Relaxed structures: Ti3VC2N2

The amount of S in Ti3VC2N2 was varied, by putting it in place of one C atom (next to 3 Ti and 3 V) in cells of 32 and 16 atoms. In each cell the atoms and the lattice relaxed.

Ti3VC2N2 (R3m), relaxed in LAK (VASP):
{"group": "R3m", "cell": {"a": 3.029, "c": 29.561}, "sites": [["C", "3a", 0, 0, 0.3779], ["C", "3a", 0, 0, 0.6246], ["N", "3a", 0, 0, 0.125], ["N", "3a", 0, 0, 0.8732], ["Ti", "3a", 0, 0, 0.0016], ["Ti", "3a", 0, 0, 0.2505], ["Ti", "3a", 0, 0, 0.4977], ["V", "3a", 0, 0, 0.7496]]}

S substituting for C (next to 3 Ti and 3 V) in Ti3VC2N2 (R3m), 12.5% S, relaxed in PBEsol (Quantum ESPRESSO):
{"group": "R3m", "cell": {"a": 6.013, "c": 29.475}, "sites": [["C", "3a", 0, 0, 0.8769], ["C", "9b", 0.001, 0.5005, 0.8759], ["C", "9b", 0.0012, 0.5006, 0.1228], ["N", "3a", 0, 0, 0.3703], ["N", "3a", 0, 0, 0.6275], ["N", "9b", 0.0019, 0.5009, 0.6268], ["N", "9b", 0.0025, 0.5012, 0.3751], ["S", "3a", 0, 0, 0.1179], ["Ti", "3a", 0, 0, 0.0031], ["Ti", "3a", 0, 0, 0.2502], ["Ti", "3a", 0, 0, 0.4998], ["Ti", "9b", 0.0005, 0.5003, 0.2509], ["Ti", "9b", 0.0012, 0.5006, 0.0009], ["Ti", "9b", 0.0142, 0.5071, 0.5023], ["V", "3a", 0, 0, 0.7487], ["V", "9b", 0.1904, 0.3807, 0.0805]]}

S substituting for C (next to 3 Ti and 3 V) in Ti3VC2N2 (R3m), 12.5% S, relaxed in LAK (VASP):
{"group": "R3m", "cell": {"a": 6.113, "c": 29.974}, "sites": [["C", "3a", 0, 0, 0.877], ["C", "9b", 0.0009, 0.5005, 0.1231], ["C", "9b", 0.0012, 0.5006, 0.8762], ["N", "3a", 0, 0, 0.3694], ["N", "3a", 0, 0, 0.6275], ["N", "9b", 0.0019, 0.5009, 0.6269], ["N", "9b", 0.0028, 0.5014, 0.3743], ["S", "3a", 0, 0, 0.1179], ["Ti", "3a", 0, 0, 0.0034], ["Ti", "3a", 0, 0, 0.2496], ["Ti", "3a", 0, 0, 0.4999], ["Ti", "9b", 0.0008, 0.5004, 0.2504], ["Ti", "9b", 0.0149, 0.5075, 0.5023], ["Ti", "9b", 0.167, 0.334, 0.3341], ["V", "3a", 0, 0, 0.7497], ["V", "9b", 0.1925, 0.385, 0.0813]]}

S substituting for C (next to 3 Ti and 3 V) in Ti3VC2N2 (R3m), 25% S, relaxed in PBEsol (Quantum ESPRESSO):
16
Lattice="-1.5037 2.6045 0 1.5037 2.6045 0 -1.5037 0.8682 -20.209" pbc="T T T"
S -1.504 2.605 -18.882
V -1.504 4.341 -17.11
N 0 3.473 -16.129
Ti -1.504 2.605 -14.947
N -1.504 4.341 -13.711
Ti 0 3.473 -12.449
C -1.504 2.605 -11.267
Ti 0 1.736 -9.991
C 0 3.473 -8.755
V -1.504 2.605 -7.648
N 0 1.736 -6.434
Ti 0 3.473 -5.269
N -1.504 2.605 -4.084
Ti 0 1.736 -2.824
C 0 3.473 -1.588
Ti -1.504 2.605 -0.477

S substituting for C (next to 3 Ti and 3 V) in Ti3VC2N2 (R3m), 25% S, relaxed in LAK (VASP):
16
Lattice="-1.5328 2.6549 0 1.5328 2.6549 0 -1.5328 0.885 -20.4653" pbc="T T T"
S -1.533 2.655 -19.122
V -1.533 4.425 -17.352
N 0 3.54 -16.326
Ti -1.533 2.655 -15.161
N -1.533 4.425 -13.891
Ti 0 3.54 -12.591
C -1.533 2.655 -11.42
Ti 0 1.77 -10.112
C 0 3.54 -8.869
V -1.533 2.655 -7.769
N 0 1.77 -6.497
Ti 0 3.54 -5.338
N -1.533 2.655 -4.139
Ti 0 1.77 -2.833
C 0 3.54 -1.594
Ti -1.533 2.655 -0.475
